Monoclinic Pd2Cu3Ag2 from first principles

Pd2Cu3Ag2 was modelled from Pd2Ag5 (C2/m) by replacing 60% of the Ag by Cu in an ordered pattern.

How was it computed?
The geometry is from r2SCAN (VASP, 500 eV cutoff) under symmetry constraints. Values from PBEsol (GPAW) and the machine-learned potential PET-OMat-S follow a separate relaxation.

Computing times, on virtual CPUs of a shared Intel Xeon server
Method | k-points | One run
r2SCAN (VASP) | 10×10×6 | not given
PBEsol (GPAW) | 10×10×6 | 3.3 min on 8 CPUs
PET-OMat-S | n/a | under 1 s on 1 CPU
One run is the wall time to compute the 7-atom cell from scratch, at fixed geometry with those k-points, plus any analysis of its bands, orbitals and charges, which differs between methods.

The density of states is a broadened average over interpolated bands, and can be 20% or more from the value at the Fermi level itself.

Where are the atoms?
data_Pd2Cu3Ag2
_symmetry_space_group_name_H-M 'Cm'
_symmetry_Int_Tables_number 8
_cell_length_a 8.769
_cell_length_b 3.759
_cell_length_c 6.083
_cell_angle_alpha 90
_cell_angle_beta 97.5
_cell_angle_gamma 90
loop_
_atom_site_label
_atom_site_fract_x
_atom_site_fract_y
_atom_site_fract_z
Pd1 0.5698 0 0.7206
Pd2 0.4362 0 0.2762
Cu1 0.0008 0 0.9987
Ag1 0.8523 0 0.5774
Cu2 0.1387 0 0.4318
Ag2 0.717 0 0.1382
Cu3 0.2852 0 0.8571

What is known of its stability?
At 0 K, PET-OMat-S finds no imaginary vibration in a supercell of 56 atoms. Its r2SCAN energy of mixing from Pd2Ag5 and Pd2Cu5 in the C2/m structure is +63 meV/atom.

What does the calculation predict?
Formation energy (eV/atom): r2SCAN gives −0.027, PBEsol gives −0.025, PET-OMat-S gives −0.035
Volume per atom (Å³): r2SCAN gives 14.20, PBEsol gives 13.90, PET-OMat-S gives 14.55
Bulk modulus (GPa): PET-OMat-S gives 129
Density of states within 0.4 eV of E_F (states/eV per atom): r2SCAN gives 0.28, PBEsol gives 0.31

It has no band gap in r2SCAN.